Trigonal Ru2Co5Ni3 from first principles

The starting structure is that of Co (P6_3/mmc), with 3/10 of the Co replaced by Ni and 1/5 of the Co replaced by Ru in one ordered arrangement.

How was it computed?
Structure relaxed by PBEsol in our DFT code. Relaxed separately: the machine-learned potential PET-OMat-S, r2SCAN (our DFT code) and the hybrid HSE06 (our DFT code).

Computing times, on virtual CPUs of a shared AMD EPYC server
Method | k-points | One run
PBEsol (our DFT code) | 13×13×2 | 94 s on 6 CPUs
r2SCAN (our DFT code) | 13×13×2 | 71 s on 6 CPUs
OFR2 (VASP) | 13×13×2 | not given
HSE06 (our DFT code) | 12×12×2 | 9.8 min on 16 CPUs
HSEsol (our DFT code) | 12×12×2 | 5.8 min on 16 CPUs
PET-OMat-S | n/a | under 1 s on 1 CPU
PBEsol+DMFT (w2dynamics) | 16×16×2 | not given
One run is the wall time to compute the 10-atom cell from scratch, at fixed geometry with those k-points, plus any analysis of its bands, orbitals and charges, which differs between methods. DMFT's k-points and times are for primitive cells, which can have fewer atoms, and one run covers its bands and all the iterations of its loop.

HSE06 tends to make a metal's bands too wide and its moments too large, so a GGA is often nearer to measurement. The density of states is a broadened average over interpolated bands, and can be 20% or more from the value at the Fermi level itself. Bulk Ru2Co5Ni3 was computed with parallel spins. At its relaxed geometry under PBEsol, one antiparallel start ends within 15 meV per magnetic atom, so the true order is left open.

Where are the atoms?
data_Ru2Co5Ni3
_symmetry_space_group_name_H-M 'P3m1'
_symmetry_Int_Tables_number 156
_cell_length_a 2.534
_cell_length_b 2.534
_cell_length_c 19.995
_cell_angle_alpha 90
_cell_angle_beta 90
_cell_angle_gamma 120
loop_
_atom_site_label
_atom_site_fract_x
_atom_site_fract_y
_atom_site_fract_z
Co1 0 0 0.05
Co2 0.3333 0.6667 0.1467
Co3 0 0 0.2443
Co4 0.3333 0.6667 0.5494
Co5 0 0 0.854
Ni1 0 0 0.451
Ni2 0.3333 0.6667 0.7558
Ni3 0.3333 0.6667 0.9518
Ru1 0.3333 0.6667 0.346
Ru2 0 0 0.6508

What is known of its stability?
At 0 K, r2SCAN finds no imaginary vibration at the zone centre. In PBEsol it is unstable against its elements.

What does the calculation predict?
Property | Method and value
Formation energy (eV/atom) | PBEsol gives 0.100, PET-OMat-S gives 0.099
Bulk modulus (GPa) | PET-OMat-S gives 200
Density of states within 0.4 eV of E_F (states/eV per atom) | PBEsol gives 1.20, r2SCAN gives 0.98, HSE06 gives 0.43